Relaxed structures: Zr2Ta2WC5

In Zr2Ta2WC5, one C atom in 15 (next to 3 Ta and 3 Zr) was replaced by B, O or Si. All runs used one cell of 30 atoms, in which the atoms and the lattice relaxed.

B substituting for C (next to 3 Ta and 3 Zr) in Zr2Ta2WC5 (C2/m), 1 in 15, relaxed in r2SCAN:
30
Lattice="4.8129 -2.7796 -0.0005 4.8121 2.7783 -0.0009 1.6022 0.925 13.0975" pbc="T T T"
C 3.208 -0.003 0.013
C 6.419 0 0.012
C 9.623 0 0.012
Ta 6.415 -1.854 1.274
Ta 4.812 0.924 1.274
Ta 8.018 0.924 1.279
C 4.811 -0.928 2.539
C 8.02 -0.926 2.54
C 6.418 1.851 2.54
Zr 3.208 -0.001 3.958
Zr 6.417 -0.001 3.965
Zr 4.812 2.778 3.958
C 1.603 0.925 5.34
C 4.811 0.926 5.34
C 8.022 0.926 5.344
W 4.809 -0.929 6.528
W 3.215 1.841 6.536
W 6.411 1.864 6.536
C 3.211 -0.003 7.739
C 6.411 -0.004 7.732
C 9.624 0.002 7.738
Zr 1.62 0.916 9.132
Zr 4.811 0.944 9.131
Zr 8.002 0.915 9.125
B 4.811 -0.928 10.556
C 3.207 1.851 10.564
C 6.414 1.851 10.564
Ta 3.198 0.003 11.842
Ta 6.425 0.004 11.842
Ta 4.81 2.768 11.842

B substituting for C (next to 3 Ta and 3 Zr) in Zr2Ta2WC5 (C2/m), 1 in 15, relaxed in PBEsol:
30
Lattice="4.7826 -2.7617 -0.0009 4.7822 2.761 -0.0018 1.5904 0.9182 13.013" pbc="T T T"
C 3.188 -0.003 0.011
C 6.379 0.001 0.01
C 9.562 0 0.009
Ta 1.593 0.919 1.273
Ta 4.781 0.92 1.272
Ta 7.969 0.919 1.271
C 4.781 -0.922 2.527
C 7.97 -0.921 2.527
C 6.377 1.84 2.527
Zr 3.188 -0.001 3.933
Zr 6.376 -0.001 3.933
Zr 4.781 2.761 3.932
C 1.593 0.919 5.309
C 4.781 0.92 5.308
C 7.97 0.92 5.311
W 4.782 -0.921 6.49
W 3.189 1.834 6.493
W 6.371 1.844 6.492
C 3.191 -0.004 7.686
C 6.368 -0.005 7.683
C 9.563 0.004 7.685
Zr 1.613 0.907 9.069
Zr 4.78 0.943 9.068
Zr 7.947 0.906 9.064
B 4.779 -0.923 10.483
C 3.186 1.838 10.491
C 6.373 1.839 10.49
Ta 3.17 0.007 11.764
Ta 6.389 0.006 11.765
Ta 4.779 2.742 11.763

B substituting for C (next to 3 Ta and 3 Zr) in Zr2Ta2WC5 (C2/m), 1 in 15, relaxed in r2SCAN+D3(BJ):
30
Lattice="4.7972 -2.7706 -0.0005 4.7964 2.7692 -0.0011 1.5966 0.9218 13.0574" pbc="T T T"
C 3.198 -0.003 0.013
C 6.398 0 0.011
C 9.591 0 0.012
Ta 6.395 -1.847 1.271
Ta 4.796 0.922 1.271
Ta 7.993 0.921 1.275
C 4.795 -0.925 2.532
C 7.994 -0.923 2.533
C 6.397 1.844 2.533
Zr 3.198 -0.001 3.946
Zr 4.796 2.769 3.945
Zr 6.396 -0.001 3.952
C 1.598 0.922 5.322
C 4.796 0.923 5.322
C 7.995 0.922 5.329
W 4.797 -0.924 6.509
W 3.202 1.832 6.516
W 6.385 1.856 6.516
C 3.2 -0.002 7.716
C 6.389 -0.005 7.71
C 9.593 0.001 7.715
Zr 1.614 0.913 9.105
Zr 4.795 0.941 9.105
Zr 7.976 0.911 9.095
B 4.795 -0.925 10.522
C 3.196 1.845 10.531
C 6.393 1.845 10.53
Ta 3.188 0.003 11.805
Ta 6.404 0.004 11.806
Ta 4.794 2.759 11.805

B substituting for C (next to 3 Ta and 3 Zr) in Zr2Ta2WC5 (C2/m), 1 in 15, relaxed in HSE06:
30
Lattice="4.7923 -2.7681 -0.0003 4.7912 2.7662 -0.0006 1.5958 0.9214 13.0482" pbc="T T T"
C 3.195 -0.004 0.013
C 6.391 0 0.011
C 9.58 0 0.013
Ta 6.388 -1.844 1.271
Ta 4.793 0.919 1.271
Ta 7.983 0.919 1.276
C 4.791 -0.924 2.538
C 7.986 -0.922 2.538
C 6.39 1.842 2.538
Zr 3.195 -0.001 3.946
Zr 4.791 2.767 3.946
Zr 6.39 -0.001 3.963
C 1.597 0.92 5.312
C 4.79 0.922 5.312
C 7.988 0.922 5.332
W 4.794 -0.922 6.503
W 3.208 1.808 6.511
W 6.365 1.874 6.511
C 3.198 0 7.715
C 6.382 -0.005 7.701
C 9.585 0.001 7.714
Zr 1.614 0.912 9.096
Zr 4.791 0.941 9.096
Zr 7.968 0.911 9.074
B 4.79 -0.924 10.508
C 3.193 1.843 10.516
C 6.387 1.843 10.516
Ta 3.184 0.003 11.798
Ta 6.4 0.005 11.798
Ta 4.789 2.756 11.798

O substituting for C (next to 3 Ta and 3 Zr) in Zr2Ta2WC5 (C2/m), 1 in 15, relaxed in r2SCAN:
30
Lattice="4.8122 -2.778 0 4.8125 2.7785 0.0001 1.6044 0.9263 13.0473" pbc="T T T"
Ta 8.02 0.926 1.162
Ta 6.414 -1.847 1.32
Ta 4.816 0.922 1.32
C 4.83 -0.916 2.532
C 3.207 1.831 2.532
C 6.398 1.862 2.532
Zr 3.211 -0.013 3.949
Zr 9.614 0.009 3.949
Zr 6.42 0.002 3.952
C 1.604 0.926 5.329
C 4.812 0.926 5.329
C 8.02 0.926 5.33
W 3.209 1.845 6.515
W 6.411 1.857 6.515
W 4.825 -0.919 6.574
C 3.213 -0.002 7.733
C 6.412 -0.002 7.735
C 9.626 0.006 7.733
Zr 1.647 0.902 9.071
Zr 7.978 0.902 9.06
Zr 4.813 0.976 9.071
O 4.817 -0.923 10.477
C 8.021 -0.924 10.501
C 6.418 1.853 10.501
Ta 3.062 0.08 11.828
Ta 6.56 0.083 11.82
Ta 4.809 2.612 11.828
C 6.404 -1.845 13.028
C 4.813 0.912 13.028
C 8.033 0.933 13.028

O substituting for C (next to 3 Ta and 3 Zr) in Zr2Ta2WC5 (C2/m), 1 in 15, relaxed in PBEsol:
30
Lattice="4.7788 -2.7588 0.0001 4.779 2.7592 0.0002 1.5934 0.92 12.9727" pbc="T T T"
Ta 7.965 0.92 1.177
Ta 6.37 -1.836 1.305
Ta 4.781 0.917 1.305
C 4.791 -0.912 2.521
C 3.185 1.825 2.522
C 6.359 1.846 2.522
Zr 3.188 -0.01 3.921
Zr 6.374 0.002 3.923
Zr 9.55 0.007 3.921
C 6.371 -1.839 5.3
C 4.779 0.919 5.3
C 7.966 0.92 5.297
W 4.786 -0.915 6.533
W 3.187 1.837 6.479
W 6.37 1.842 6.479
C 3.188 -0.001 7.687
C 6.37 -0.001 7.689
C 9.558 0.003 7.687
Zr 1.634 0.897 9.022
Zr 7.925 0.897 9.018
Zr 4.779 0.967 9.022
O 4.782 -0.918 10.433
C 7.966 -0.918 10.437
C 6.374 1.84 10.437
Ta 6.5 0.074 11.745
Ta 3.057 0.072 11.752
Ta 4.777 2.612 11.752
C 6.361 -1.832 12.956
C 4.779 0.907 12.956
C 7.976 0.926 12.957

O substituting for C (next to 3 Ta and 3 Zr) in Zr2Ta2WC5 (C2/m), 1 in 15, relaxed in r2SCAN+D3(BJ):
30
Lattice="4.796 -2.7687 0 4.7963 2.7691 0 1.5987 0.923 13.0063" pbc="T T T"
Ta 7.994 0.923 1.163
Ta 6.393 -1.84 1.312
Ta 4.8 0.919 1.312
C 4.812 -0.913 2.524
C 3.196 1.827 2.525
C 6.378 1.855 2.525
Zr 3.2 -0.013 3.935
Zr 6.398 0.002 3.939
Zr 9.582 0.009 3.935
C 6.394 -1.845 5.311
C 4.796 0.922 5.311
C 7.994 0.924 5.312
W 3.199 1.838 6.495
W 6.388 1.852 6.495
W 4.806 -0.917 6.552
C 3.201 -0.002 7.71
C 6.39 -0.002 7.711
C 9.593 0.005 7.71
Zr 1.64 0.899 9.043
Zr 7.952 0.899 9.034
Zr 4.796 0.971 9.043
O 4.8 -0.92 10.451
C 7.994 -0.921 10.466
C 6.396 1.846 10.466
Ta 3.057 0.077 11.789
Ta 6.533 0.08 11.781
Ta 4.793 2.609 11.789
C 6.383 -1.839 12.987
C 4.796 0.909 12.987
C 8.005 0.93 12.988

O substituting for C (next to 3 Ta and 3 Zr) in Zr2Ta2WC5 (C2/m), 1 in 15, relaxed in HSE06:
30
Lattice="4.7926 -2.7667 0.0001 4.7929 2.7672 0.0003 1.5982 0.9227 12.9891" pbc="T T T"
Ta 7.986 0.922 1.159
Ta 6.39 -1.835 1.312
Ta 4.801 0.918 1.312
C 4.812 -0.911 2.529
C 3.194 1.824 2.528
C 6.371 1.854 2.529
Zr 3.198 -0.012 3.938
Zr 6.395 0.003 3.947
Zr 9.576 0.009 3.938
C 6.388 -1.843 5.302
C 4.793 0.92 5.302
C 7.99 0.924 5.307
W 4.804 -0.915 6.54
W 3.198 1.831 6.488
W 6.38 1.854 6.488
C 3.2 -0.001 7.7
C 6.386 -0.002 7.7
C 9.587 0.005 7.7
Zr 1.641 0.898 9.025
Zr 7.945 0.898 9.01
Zr 4.794 0.972 9.025
O 4.8 -0.918 10.435
C 3.196 1.846 10.443
C 6.392 1.845 10.444
Ta 3.055 0.073 11.772
Ta 6.526 0.079 11.764
Ta 4.786 2.61 11.772
C 6.383 -1.839 12.972
C 4.793 0.913 12.972
C 7.997 0.928 12.973

Si substituting for C (next to 3 Ta and 3 Zr) in Zr2Ta2WC5 (C2/m), 1 in 15, relaxed in r2SCAN:
30
Lattice="4.8574 -2.8046 0.0001 4.8572 2.8043 0.0002 1.6194 0.935 13.202" pbc="T T T"
C 3.237 -0.03 0.065
C 6.503 0.015 0.066
C 9.688 0.014 0.065
Ta 1.62 0.932 1.337
Ta 4.856 0.937 1.337
Ta 8.098 0.936 1.277
C 4.867 -0.93 2.588
C 3.238 1.857 2.589
C 6.466 1.875 2.589
Zr 3.24 -0.007 3.992
Zr 6.478 0.001 3.988
Zr 9.71 0.005 3.992
C 1.628 0.93 5.362
C 4.858 0.944 5.362
C 8.086 0.929 5.365
W 4.867 -0.929 6.568
W 3.236 1.862 6.554
W 6.47 1.872 6.554
C 3.271 -0.019 7.747
C 6.443 -0.019 7.748
C 9.715 0.038 7.747
Zr 1.712 0.883 9.097
Zr 8.006 0.883 9.09
Zr 4.858 1.041 9.096
Si 4.856 -0.935 10.628
C 3.239 1.87 10.662
C 6.477 1.87 10.662
Ta 3.113 0.074 12.034
Ta 6.599 0.071 12.034
Ta 4.859 2.659 12.034

Si substituting for C (next to 3 Ta and 3 Zr) in Zr2Ta2WC5 (C2/m), 1 in 15, relaxed in PBEsol:
30
Lattice="4.8244 -2.7859 -0.0002 4.824 2.7851 -0.0005 1.607 0.9278 13.1234" pbc="T T T"
C 3.215 -0.034 0.063
C 6.461 0.016 0.064
C 9.619 0.015 0.063
Ta 1.608 0.926 1.332
Ta 4.823 0.929 1.331
Ta 8.042 0.928 1.283
C 4.831 -0.925 2.577
C 3.216 1.847 2.577
C 6.424 1.861 2.577
Zr 3.218 -0.006 3.964
Zr 6.433 0 3.965
Zr 9.644 0.004 3.964
C 1.616 0.923 5.331
C 4.824 0.937 5.332
C 8.032 0.923 5.332
W 4.825 -0.928 6.525
W 3.217 1.85 6.515
W 6.429 1.862 6.514
C 3.249 -0.02 7.702
C 6.398 -0.02 7.698
C 9.648 0.038 7.701
Zr 1.703 0.873 9.04
Zr 7.944 0.872 9.037
Zr 4.823 1.038 9.039
Si 4.823 -0.93 10.557
C 3.216 1.857 10.592
C 6.432 1.856 10.592
Ta 3.092 0.073 11.964
Ta 6.554 0.07 11.963
Ta 4.825 2.641 11.963

Si substituting for C (next to 3 Ta and 3 Zr) in Zr2Ta2WC5 (C2/m), 1 in 15, relaxed in r2SCAN+D3(BJ):
30
Lattice="4.841 -2.7953 0 4.8408 2.7948 0.0001 1.6138 0.9317 13.159" pbc="T T T"
C 3.226 -0.031 0.065
C 6.481 0.015 0.065
C 9.655 0.014 0.065
Ta 1.614 0.929 1.331
Ta 4.839 0.933 1.331
Ta 8.07 0.933 1.276
C 4.849 -0.927 2.581
C 3.227 1.852 2.581
C 6.445 1.868 2.581
Zr 3.229 -0.007 3.978
Zr 6.456 0.001 3.975
Zr 9.677 0.005 3.978
C 1.622 0.927 5.344
C 4.841 0.941 5.344
C 8.06 0.926 5.347
W 4.849 -0.927 6.546
W 3.227 1.856 6.534
W 6.448 1.867 6.534
C 3.26 -0.019 7.723
C 6.421 -0.02 7.724
C 9.682 0.038 7.723
Zr 1.706 0.879 9.069
Zr 7.978 0.879 9.062
Zr 4.842 1.038 9.069
Si 4.84 -0.933 10.59
C 3.228 1.864 10.625
C 6.455 1.864 10.625
Ta 3.105 0.072 11.994
Ta 6.574 0.069 11.994
Ta 4.843 2.653 11.994

Si substituting for C (next to 3 Ta and 3 Zr) in Zr2Ta2WC5 (C2/m), 1 in 15, relaxed in HSE06:
30
Lattice="4.8372 -2.7928 0 4.8372 2.7927 0 1.6124 0.9309 13.1489" pbc="T T T"
C 3.223 -0.029 0.065
C 6.476 0.015 0.064
C 9.648 0.013 0.065
Ta 1.613 0.923 1.332
Ta 4.831 0.935 1.332
Ta 8.066 0.933 1.274
C 4.845 -0.926 2.586
C 3.224 1.849 2.587
C 6.439 1.868 2.587
Zr 3.226 -0.007 3.985
Zr 6.45 0 3.971
Zr 9.668 0.004 3.985
C 1.62 0.928 5.336
C 4.838 0.939 5.336
C 8.053 0.926 5.346
W 4.862 -0.917 6.539
W 3.217 1.849 6.529
W 6.435 1.861 6.529
C 3.258 -0.018 7.715
C 6.416 -0.019 7.724
C 9.675 0.037 7.715
Zr 7.976 0.881 9.038
Zr 1.707 0.881 9.057
Zr 4.841 1.038 9.057
Si 4.834 -0.933 10.577
C 3.228 1.862 10.61
C 6.451 1.864 10.61
Ta 3.102 0.075 11.985
Ta 6.565 0.066 11.988
Ta 4.841 2.649 11.985
